Relaxed structures: CoZnTe2

In CoZnTe2, every Co atom was replaced by Mn, Fe or Ni. Each began in the structure of CoZnTe2, and the atoms and the lattice relaxed within its symmetry.

CoZnTe2 (R3m), spin-polarized, relaxed in LDA (SIESTA):
{"group": "R3m", "cell": {"a": 4.094, "c": 19.608}, "sites": [["Co", "3a", 0, 0, 0.4946], ["Te", "3a", 0, 0, 0.1341], ["Te", "3a", 0, 0, 0.6188], ["Zn", "3a", 0, 0, 0.0025]]}

MnZnTe2 (R3m), spin-polarized, not the ground state, relaxed in LDA (SIESTA):
{"group": "R3m", "cell": {"a": 4.277, "c": 21.125}, "sites": [["Mn", "3a", 0, 0, 0.5014], ["Te", "3a", 0, 0, 0.1228], ["Te", "3a", 0, 0, 0.6262], ["Zn", "3a", 0, 0, 0.9997]]}

FeZnTe2 (R3m), spin-polarized, not the ground state, relaxed in PBEsol (VASP):
{"group": "R3m", "cell": {"a": 4.219, "c": 20.835}, "sites": [["Fe", "3a", 0, 0, 0.5007], ["Te", "3a", 0, 0, 0.3781], ["Te", "3a", 0, 0, 0.8723], ["Zn", "3a", 0, 0, 0.9989]]}

FeZnTe2 (R3m), spin-polarized, not the ground state, relaxed in LDA (SIESTA):
{"group": "R3m", "cell": {"a": 4.18, "c": 20.376}, "sites": [["Fe", "3a", 0, 0, 0.498], ["Te", "3a", 0, 0, 0.1286], ["Te", "3a", 0, 0, 0.622], ["Zn", "3a", 0, 0, 0.0014]]}

NiZnTe2 (R3m), relaxed in PBEsol (VASP):
{"group": "R3m", "cell": {"a": 4.116, "c": 20.314}, "sites": [["Ni", "3a", 0, 0, 0.4978], ["Te", "3a", 0, 0, 0.131], ["Te", "3a", 0, 0, 0.6189], ["Zn", "3a", 0, 0, 0.0023]]}

NiZnTe2 (R3m), relaxed in LDA (SIESTA):
{"group": "R3m", "cell": {"a": 4.088, "c": 19.729}, "sites": [["Ni", "3a", 0, 0, 0.4953], ["Te", "3a", 0, 0, 0.1329], ["Te", "3a", 0, 0, 0.6192], ["Zn", "3a", 0, 0, 0.0026]]}

MnZnTe2 (R3m), held on the lattice of CoZnTe2, spin-polarized, relaxed in PBEsol (VASP):
{"group": "R3m", "cell": {"a": 4.139, "c": 20.268}, "sites": [["Mn", "3a", 0, 0, 0.4998], ["Te", "3a", 0, 0, 0.3744], ["Te", "3a", 0, 0, 0.8755], ["Zn", "3a", 0, 0, 0.0003]]}

MnZnTe2 (R3m), held on the lattice of CoZnTe2, spin-polarized, relaxed in LDA (SIESTA):
{"group": "R3m", "cell": {"a": 4.093, "c": 19.629}, "sites": [["Mn", "3a", 0, 0, 0.5014], ["Te", "3a", 0, 0, 0.3743], ["Te", "3a", 0, 0, 0.8736], ["Zn", "3a", 0, 0, 0.0007]]}
